Relaxed structures: MgCu2SiSe4

In MgCu2SiSe4, one Se atom in 16 (site 3 of 3) was replaced by C or O. All runs used one cell of 32 atoms, in which the atoms and the lattice relaxed.

C substituting for Se (site 3 of 3) in MgCu2SiSe4 (Pmn21), 1 in 16, relaxed in r2SCAN:
32
Lattice="0.0792 6.6944 6.2761 -0.0358 -6.8719 6.4588 7.9057 -0.0205 6.3949" pbc="T T T"
Cu 1.784 0.694 2.485
Mg -0.006 -2.517 3.217
Se 2.066 -1.145 4.025
Se 0.106 1.935 4.011
Mg 3.994 2.202 6.314
Cu 1.916 -1.309 6.434
Cu 5.98 -1.239 6.467
Si 0.161 -4.79 6.597
Se 0.141 4.255 6.923
C 1.701 -5.539 7.145
Se 0.046 -2.552 7.248
Se 1.873 0.973 7.17
Se 6.11 1.05 7.209
Se 3.957 -2.114 7.426
Cu 2.04 1.122 9.524
Cu 5.928 1.094 9.585
Si 4.025 4.449 9.562
Si 3.978 -2.262 9.714
Mg 0.088 -2.44 9.844
Se 3.788 -4.488 10.213
Se 3.99 2.304 10.317
Se 5.811 5.641 10.348
Se 5.856 -1.196 10.457
Se 2.213 -1.041 10.634
Si 7.935 2.038 12.727
Cu 6.032 -1.362 12.853
Mg 3.668 2.126 12.956
Cu 2.31 -0.641 13.103
Se 6.068 0.966 13.537
Se 3.972 -2.274 13.724
Cu 5.915 1.062 15.937
Se 7.934 1.849 16.95

C substituting for Se (site 3 of 3) in MgCu2SiSe4 (Pmn21), 1 in 16, relaxed in PBEsol:
32
Lattice="0.0693 6.6139 6.2191 -0.0233 -6.8068 6.4186 7.8857 -0.0418 6.3475" pbc="T T T"
Cu 1.803 0.69 2.495
Mg 0.006 -2.503 3.163
Se 2.066 -1.137 4.01
Se 0.106 1.871 3.95
Mg 3.976 2.148 6.238
Cu 1.934 -1.321 6.384
Cu 5.993 -1.249 6.415
Si 0.158 -4.742 6.571
Se 0.183 4.249 6.812
C 1.689 -5.51 7.114
Se 1.867 0.935 7.13
Se 0.055 -2.499 7.204
Se 6.075 1.01 7.169
Se 3.971 -2.082 7.347
Cu 5.903 1.05 9.524
Cu 2.025 1.121 9.456
Si 4.015 4.376 9.482
Si 3.967 -2.255 9.64
Mg 0.098 -2.421 9.809
Se 3.735 -4.501 10.094
Se 3.98 2.23 10.242
Se 5.79 5.588 10.269
Se 5.858 -1.205 10.392
Se 2.218 -1.01 10.569
Si 7.918 1.986 12.621
Cu 6.027 -1.375 12.764
Mg 3.639 2.067 12.878
Cu 2.291 -0.681 13.008
Se 6.046 0.926 13.446
Se 3.975 -2.259 13.597
Cu 5.875 1.045 15.823
Se 7.897 1.77 16.815

O substituting for Se (site 3 of 3) in MgCu2SiSe4 (Pmn21), 1 in 16, relaxed in r2SCAN:
32
Lattice="-0.0441 6.8693 6.4757 -0.0505 -6.7786 6.3812 7.7842 0.0492 6.37" pbc="T T T"
Cu 1.906 1.323 2.931
Mg -0.021 -2.4 3.34
Se 2.041 -0.943 3.9
Cu 1.912 -1.083 6.31
Cu 5.841 -1.115 6.404
Mg 3.977 2.328 6.474
Si 0.204 -4.572 6.594
Se 0.008 -2.347 7.136
O 1.623 -5.109 7.177
Se 3.859 -2.077 7.335
Se 1.785 1.131 7.271
Se 6.144 1.119 7.301
Si 3.846 -2.13 9.622
Cu 1.943 1.314 9.641
Cu 5.699 1.305 9.647
Si 3.82 4.68 9.737
Se 3.801 -4.344 10.239
Se 5.665 -1.009 10.433
Se 2.029 -0.997 10.463
Se 3.82 2.519 10.517
Se 5.647 5.842 10.5
Se 7.747 2.165 10.562
Se -0.014 2.114 10.766
Cu 1.895 -1.692 12.691
Cu 5.844 -1.079 12.817
Si 7.703 2.275 12.854
Mg 3.415 2.317 13.143
Se 7.693 4.448 13.594
Se 5.842 1.188 13.663
Se 3.893 -2.055 13.817
Mg 7.686 -2.214 16.07
Cu 5.769 1.347 16.061

O substituting for Se (site 3 of 3) in MgCu2SiSe4 (Pmn21), 1 in 16, relaxed in PBEsol:
32
Lattice="-0.0486 6.808 6.4305 -0.0561 -6.7142 6.3325 7.7652 0.0514 6.3173" pbc="T T T"
Cu 1.888 1.34 2.876
Mg -0.016 -2.382 3.337
Se 2.033 -0.895 3.873
Cu 1.918 -1.071 6.251
Cu 5.833 -1.105 6.355
Mg 3.949 2.326 6.42
Si 0.182 -4.536 6.552
O 1.604 -5.089 7.145
Se 0.018 -2.299 7.065
Se 3.856 -2.042 7.247
Se 1.782 1.105 7.234
Se 6.102 1.102 7.253
Si 3.833 -2.103 9.541
Cu 1.937 1.317 9.58
Cu 5.67 1.309 9.575
Si 3.801 4.645 9.676
Se 3.777 -4.327 10.136
Se 2.014 -0.971 10.383
Se 5.649 -0.975 10.36
Se 5.633 5.813 10.43
Se 7.725 2.109 10.46
Se 3.807 2.477 10.451
Se -0.029 2.055 10.677
Cu 1.89 -1.703 12.583
Cu 5.835 -1.076 12.719
Si 7.688 2.261 12.756
Mg 3.398 2.277 13.08
Se 7.677 4.441 13.487
Se 5.828 1.165 13.566
Se 3.882 -1.991 13.703
Mg 7.655 -2.197 15.949
Cu 5.737 1.351 15.936
